Relaxed structures: InGa4P3Sb2

A uniaxial stress strained InGa4P3Sb2 along [001]. Positive strain is tensile. Indices refer to the conventional cell of the ordered crystal (Imm2). The atoms and the rest of the lattice relaxed, so that the only stress is the imposed one.

InGa4P3Sb2 (Imm2), relaxed in HSE06 (VASP):
{"group": "Imm2", "cell": {"a": 4.089, "b": 4.114, "c": 29.202}, "sites": [["Ga", "2a", 0, 0, 0.0126], ["Ga", "2a", 0, 0, 0.1901], ["Ga", "2a", 0, 0, 0.6014], ["Ga", "2a", 0, 0, 0.7997], ["In", "2a", 0, 0, 0.3956], ["P", "2b", 0, 0.5, 0.1458], ["P", "2b", 0, 0.5, 0.344], ["P", "2b", 0, 0.5, 0.5573], ["Sb", "2b", 0, 0.5, 0.7451], ["Sb", "2b", 0, 0.5, 0.9584]]}

InGa4P3Sb2 (Imm2), relaxed in N12 (VASP):
{"group": "Imm2", "cell": {"a": 4.061, "b": 4.085, "c": 28.995}, "sites": [["Ga", "2b", 0, 0.5, 0.0131], ["Ga", "2b", 0, 0.5, 0.1897], ["Ga", "2b", 0, 0.5, 0.6014], ["Ga", "2b", 0, 0.5, 0.7998], ["In", "2b", 0, 0.5, 0.3954], ["P", "2a", 0, 0, 0.1457], ["P", "2a", 0, 0, 0.3439], ["P", "2a", 0, 0, 0.5576], ["Sb", "2a", 0, 0, 0.7449], ["Sb", "2a", 0, 0, 0.9585]]}

InGa4P3Sb2 (Imm2), -0.8% uniaxial strain along [001], relaxed in HSE06 (VASP):
{"group": "Imm2", "cell": {"a": 4.099, "b": 4.124, "c": 28.967}, "sites": [["Ga", "2a", 0, 0, 0.0127], ["Ga", "2a", 0, 0, 0.19], ["Ga", "2a", 0, 0, 0.6014], ["Ga", "2a", 0, 0, 0.7997], ["In", "2a", 0, 0, 0.3956], ["P", "2b", 0, 0.5, 0.1458], ["P", "2b", 0, 0.5, 0.344], ["P", "2b", 0, 0.5, 0.5574], ["Sb", "2b", 0, 0.5, 0.745], ["Sb", "2b", 0, 0.5, 0.9584]]}

InGa4P3Sb2 (Imm2), -0.8% uniaxial strain along [001], relaxed in PBEsol (VASP):
{"group": "Imm2", "cell": {"a": 4.086, "b": 4.113, "c": 28.81}, "sites": [["Ga", "2a", 0, 0, 0.0132], ["Ga", "2a", 0, 0, 0.1896], ["Ga", "2a", 0, 0, 0.6014], ["Ga", "2a", 0, 0, 0.7997], ["In", "2a", 0, 0, 0.3955], ["P", "2b", 0, 0.5, 0.1456], ["P", "2b", 0, 0.5, 0.3438], ["P", "2b", 0, 0.5, 0.5577], ["Sb", "2b", 0, 0.5, 0.7449], ["Sb", "2b", 0, 0.5, 0.9587]]}

InGa4P3Sb2 (Imm2), -0.8% uniaxial strain along [001], relaxed in r2SCAN (VASP):
{"group": "Imm2", "cell": {"a": 4.099, "b": 4.124, "c": 28.938}, "sites": [["Ga", "2b", 0, 0.5, 0.013], ["Ga", "2b", 0, 0.5, 0.1898], ["Ga", "2b", 0, 0.5, 0.6014], ["Ga", "2b", 0, 0.5, 0.7996], ["In", "2b", 0, 0.5, 0.3956], ["P", "2a", 0, 0, 0.1457], ["P", "2a", 0, 0, 0.3438], ["P", "2a", 0, 0, 0.5576], ["Sb", "2a", 0, 0, 0.7449], ["Sb", "2a", 0, 0, 0.9587]]}

InGa4P3Sb2 (Imm2), -0.8% uniaxial strain along [001], relaxed in N12 (VASP):
{"group": "Imm2", "cell": {"a": 4.072, "b": 4.096, "c": 28.762}, "sites": [["Ga", "2a", 0, 0, 0.0132], ["Ga", "2a", 0, 0, 0.1896], ["Ga", "2a", 0, 0, 0.6015], ["Ga", "2a", 0, 0, 0.7998], ["In", "2a", 0, 0, 0.3954], ["P", "2b", 0, 0.5, 0.1456], ["P", "2b", 0, 0.5, 0.3439], ["P", "2b", 0, 0.5, 0.5577], ["Sb", "2b", 0, 0.5, 0.7449], ["Sb", "2b", 0, 0.5, 0.9586]]}

InGa4P3Sb2 (Imm2), +0.8% uniaxial strain along [001], relaxed in HSE06 (VASP):
{"group": "Imm2", "cell": {"a": 4.08, "b": 4.104, "c": 29.434}, "sites": [["Ga", "2b", 0, 0.5, 0.0125], ["Ga", "2b", 0, 0.5, 0.1901], ["Ga", "2b", 0, 0.5, 0.6014], ["Ga", "2b", 0, 0.5, 0.7997], ["In", "2b", 0, 0.5, 0.3957], ["P", "2a", 0, 0, 0.1459], ["P", "2a", 0, 0, 0.3441], ["P", "2a", 0, 0, 0.5572], ["Sb", "2a", 0, 0, 0.7451], ["Sb", "2a", 0, 0, 0.9583]]}

InGa4P3Sb2 (Imm2), +0.8% uniaxial strain along [001], relaxed in PBEsol (VASP):
{"group": "Imm2", "cell": {"a": 4.065, "b": 4.092, "c": 29.274}, "sites": [["Ga", "2b", 0, 0.5, 0.013], ["Ga", "2b", 0, 0.5, 0.1898], ["Ga", "2b", 0, 0.5, 0.6015], ["Ga", "2b", 0, 0.5, 0.7997], ["In", "2b", 0, 0.5, 0.3955], ["P", "2a", 0, 0, 0.1457], ["P", "2a", 0, 0, 0.3438], ["P", "2a", 0, 0, 0.5575], ["Sb", "2a", 0, 0, 0.7449], ["Sb", "2a", 0, 0, 0.9586]]}

InGa4P3Sb2 (Imm2), +0.8% uniaxial strain along [001], relaxed in r2SCAN (VASP):
{"group": "Imm2", "cell": {"a": 4.078, "b": 4.103, "c": 29.404}, "sites": [["Ga", "2b", 0, 0.5, 0.0128], ["Ga", "2b", 0, 0.5, 0.1899], ["Ga", "2b", 0, 0.5, 0.6015], ["Ga", "2b", 0, 0.5, 0.7996], ["In", "2b", 0, 0.5, 0.3956], ["P", "2a", 0, 0, 0.1458], ["P", "2a", 0, 0, 0.3438], ["P", "2a", 0, 0, 0.5574], ["Sb", "2a", 0, 0, 0.7449], ["Sb", "2a", 0, 0, 0.9586]]}

InGa4P3Sb2 (Imm2), +0.8% uniaxial strain along [001], relaxed in N12 (VASP):
{"group": "Imm2", "cell": {"a": 4.051, "b": 4.075, "c": 29.226}, "sites": [["Ga", "2a", 0, 0, 0.013], ["Ga", "2a", 0, 0, 0.1898], ["Ga", "2a", 0, 0, 0.6014], ["Ga", "2a", 0, 0, 0.7998], ["In", "2a", 0, 0, 0.3954], ["P", "2b", 0, 0.5, 0.1457], ["P", "2b", 0, 0.5, 0.344], ["P", "2b", 0, 0.5, 0.5575], ["Sb", "2b", 0, 0.5, 0.745], ["Sb", "2b", 0, 0.5, 0.9585]]}

InGa4P3Sb2 (Imm2), +1.6% uniaxial strain along [001], relaxed in HSE06 (VASP):
{"group": "Imm2", "cell": {"a": 4.071, "b": 4.094, "c": 29.668}, "sites": [["Ga", "2b", 0, 0.5, 0.0125], ["Ga", "2b", 0, 0.5, 0.1902], ["Ga", "2b", 0, 0.5, 0.6014], ["Ga", "2b", 0, 0.5, 0.7997], ["In", "2b", 0, 0.5, 0.3957], ["P", "2a", 0, 0, 0.1459], ["P", "2a", 0, 0, 0.3441], ["P", "2a", 0, 0, 0.5571], ["Sb", "2a", 0, 0, 0.7451], ["Sb", "2a", 0, 0, 0.9583]]}

InGa4P3Sb2 (Imm2), +1.6% uniaxial strain along [001], relaxed in PBEsol (VASP):
{"group": "Imm2", "cell": {"a": 4.055, "b": 4.081, "c": 29.507}, "sites": [["Ga", "2a", 0, 0, 0.0129], ["Ga", "2a", 0, 0, 0.1898], ["Ga", "2a", 0, 0, 0.6015], ["Ga", "2a", 0, 0, 0.7997], ["In", "2a", 0, 0, 0.3955], ["P", "2b", 0, 0.5, 0.1458], ["P", "2b", 0, 0.5, 0.3438], ["P", "2b", 0, 0.5, 0.5574], ["Sb", "2b", 0, 0.5, 0.745], ["Sb", "2b", 0, 0.5, 0.9586]]}

InGa4P3Sb2 (Imm2), +1.6% uniaxial strain along [001], relaxed in r2SCAN (VASP):
{"group": "Imm2", "cell": {"a": 4.069, "b": 4.093, "c": 29.638}, "sites": [["Ga", "2a", 0, 0, 0.0128], ["Ga", "2a", 0, 0, 0.19], ["Ga", "2a", 0, 0, 0.6015], ["Ga", "2a", 0, 0, 0.7996], ["In", "2a", 0, 0, 0.3956], ["P", "2b", 0, 0.5, 0.1458], ["P", "2b", 0, 0.5, 0.3438], ["P", "2b", 0, 0.5, 0.5574], ["Sb", "2b", 0, 0.5, 0.745], ["Sb", "2b", 0, 0.5, 0.9586]]}

InGa4P3Sb2 (Imm2), +1.6% uniaxial strain along [001], relaxed in N12 (VASP):
{"group": "Imm2", "cell": {"a": 4.041, "b": 4.065, "c": 29.458}, "sites": [["Ga", "2a", 0, 0, 0.0129], ["Ga", "2a", 0, 0, 0.1898], ["Ga", "2a", 0, 0, 0.6014], ["Ga", "2a", 0, 0, 0.7998], ["In", "2a", 0, 0, 0.3954], ["P", "2b", 0, 0.5, 0.1457], ["P", "2b", 0, 0.5, 0.344], ["P", "2b", 0, 0.5, 0.5574], ["Sb", "2b", 0, 0.5, 0.745], ["Sb", "2b", 0, 0.5, 0.9585]]}

InGa4P3Sb2 (Imm2), +1.6% uniaxial strain along [001], other dimensions held, relaxed in HSE06 (VASP):
{"group": "Imm2", "cell": {"a": 4.089, "b": 4.114, "c": 29.668}, "sites": [["Ga", "2b", 0, 0.5, 0.0124], ["Ga", "2b", 0, 0.5, 0.1902], ["Ga", "2b", 0, 0.5, 0.6014], ["Ga", "2b", 0, 0.5, 0.7997], ["In", "2b", 0, 0.5, 0.3957], ["P", "2a", 0, 0, 0.1459], ["P", "2a", 0, 0, 0.3441], ["P", "2a", 0, 0, 0.5571], ["Sb", "2a", 0, 0, 0.7451], ["Sb", "2a", 0, 0, 0.9583]]}

InGa4P3Sb2 (Imm2), +1.6% uniaxial strain along [001], other dimensions held, relaxed in PBEsol (VASP):
{"group": "Imm2", "cell": {"a": 4.075, "b": 4.102, "c": 29.507}, "sites": [["Ga", "2b", 0, 0.5, 0.0129], ["Ga", "2b", 0, 0.5, 0.1899], ["Ga", "2b", 0, 0.5, 0.6015], ["Ga", "2b", 0, 0.5, 0.7997], ["In", "2b", 0, 0.5, 0.3955], ["P", "2a", 0, 0, 0.1458], ["P", "2a", 0, 0, 0.3439], ["P", "2a", 0, 0, 0.5574], ["Sb", "2a", 0, 0, 0.745], ["Sb", "2a", 0, 0, 0.9586]]}

InGa4P3Sb2 (Imm2), +1.6% uniaxial strain along [001], other dimensions held, relaxed in r2SCAN (VASP):
{"group": "Imm2", "cell": {"a": 4.088, "b": 4.113, "c": 29.638}, "sites": [["Ga", "2b", 0, 0.5, 0.0127], ["Ga", "2b", 0, 0.5, 0.19], ["Ga", "2b", 0, 0.5, 0.6015], ["Ga", "2b", 0, 0.5, 0.7996], ["In", "2b", 0, 0.5, 0.3956], ["P", "2a", 0, 0, 0.1458], ["P", "2a", 0, 0, 0.3438], ["P", "2a", 0, 0, 0.5574], ["Sb", "2a", 0, 0, 0.745], ["Sb", "2a", 0, 0, 0.9586]]}

InGa4P3Sb2 (Imm2), +1.6% uniaxial strain along [001], other dimensions held, relaxed in N12 (VASP):
{"group": "Imm2", "cell": {"a": 4.061, "b": 4.085, "c": 29.458}, "sites": [["Ga", "2a", 0, 0, 0.0129], ["Ga", "2a", 0, 0, 0.1898], ["Ga", "2a", 0, 0, 0.6014], ["Ga", "2a", 0, 0, 0.7998], ["In", "2a", 0, 0, 0.3954], ["P", "2b", 0, 0.5, 0.1457], ["P", "2b", 0, 0.5, 0.344], ["P", "2b", 0, 0.5, 0.5574], ["Sb", "2b", 0, 0.5, 0.745], ["Sb", "2b", 0, 0.5, 0.9585]]}
